Relaxed structures: ZrCl3

Biaxial strain was applied to ZrCl3 in the (10-10) plane. Positive strain is tensile. The atoms and the rest of the lattice relaxed, so that the only stress is the imposed one.

ZrCl3 (P63/mcm), -1.2% biaxial strain in the (10-10) plane, relaxed in PBE+D3(BJ) (GPAW):
{"group": "Cmcm", "cell": {"a": 10.977, "b": 6.224, "c": 5.926}, "sites": [["Cl", "4c", 0, 0.3302, 0.75], ["Cl", "8g", 0.1628, 0.1641, 0.25], ["Zr", "4a", 0, 0, 0]]}

ZrCl3 (P63/mcm), -2.4% biaxial strain in the (10-10) plane, relaxed in PBE+D3(BJ) (GPAW):
{"group": "Cmcm", "cell": {"a": 11.047, "b": 6.148, "c": 5.854}, "sites": [["Cl", "4c", 0, 0.335, 0.75], ["Cl", "8g", 0.163, 0.1651, 0.25], ["Zr", "4a", 0, 0, 0]]}

ZrCl3 (P63/mcm), -3.6% biaxial strain in the (10-10) plane, relaxed in PBE+D3(BJ) (GPAW):
{"group": "Cmcm", "cell": {"a": 11.126, "b": 6.072, "c": 5.782}, "sites": [["Cl", "4c", 0, 0.3398, 0.75], ["Cl", "8g", 0.1632, 0.1657, 0.25], ["Zr", "4a", 0, 0, 0]]}

ZrCl3 (P63/mcm), -3.6% biaxial strain in the (10-10) plane, other dimensions held, relaxed in PBE+D3(BJ) (GPAW):
{"group": "Cmcm", "cell": {"a": 10.911, "b": 6.072, "c": 5.782}, "sites": [["Cl", "4c", 0, 0.3397, 0.75], ["Cl", "8g", 0.1657, 0.1667, 0.25], ["Zr", "4a", 0, 0, 0]]}
